Relaxed structures: LiBr

One point defect at a time was put into strained LiBr: Li-on-Br antisite; H interstitial. The perfect cell has 32 atoms. Its lattice was held, and the atoms relaxed.

LiBr (I4/mmm), under +2% of biaxial strain in the (001) plane, relaxed in PBE (GPAW):
{"group": "I4/mmm", "cell": {"a": 3.973, "c": 5.428}, "sites": [["Br", "2b", 0, 0, 0.5], ["Li", "2a", 0, 0, 0]]}

A neutral Li-on-Br antisite in LiBr (I4/mmm), under +2% of biaxial strain in the (001) plane, 32-atom cell, relaxed in PBE (GPAW):
32
Lattice="0 -7.9457 -5.4284 7.9457 0 -5.4284 7.9457 0 5.4284" pbc="T T T"
Li 6.441 -6.043 -8.385
Br 5.956 -6.067 -5.564
Br 9.929 -6.059 -5.507
Li 11.918 -4.132 -5.519
Li 7.86 -3.985 -5.499
Br 9.907 -2.135 -5.493
Li 7.939 -0.138 -5.516
Br 5.963 -2.032 -5.442
Li 11.918 -7.753 -4.819
Li 9.45 -6.043 -2.957
Li 2.103 -5.987 -2.795
Li 5.843 -5.987 -2.795
Br 0.025 -4.066 -2.787
Br 3.973 -4.071 -2.775
Br 7.921 -4.066 -2.787
Br 8.005 -0.124 -2.793
Br 11.918 -4.07 -2.739
Li 9.946 -2.085 -2.71
Li 13.891 -2.085 -2.71
Li 5.58 -1.446 -2.669
Li 11.918 -6.471 -1.743
Br 5.963 -6.059 -0.078
Br 9.936 -6.067 -0.136
Li 8.032 -3.985 -0.071
Br 5.985 -2.135 -0.064
Li 7.952 -0.138 -0.087
Li 11.918 -3.755 0.046
Br 9.929 -2.032 -0.014
Li 3.973 -0.554 0.142
Br 3.973 -0.106 2.633
Br 7.886 -0.124 2.635
Li 10.312 -1.446 2.759

A neutral H interstitial in LiBr (I4/mmm), under +2% of biaxial strain in the (001) plane, 32-atom cell, spin-polarized, relaxed in PBE (GPAW):
{"group": "I-42m", "cell": {"a": 11.237, "c": 10.857}, "sites": [["Br", "8i", 0.123, 0.123, 0.6274], ["Br", "8i", 0.1335, 0.1335, 0.1308], ["Br", "16j", 0.124, 0.3745, 0.8763], ["H", "2a", 0, 0, 0], ["Li", "8i", 0.1226, 0.1226, 0.8789], ["Li", "8i", 0.1255, 0.1255, 0.3786], ["Li", "16j", 0.1211, 0.3742, 0.6261]]}
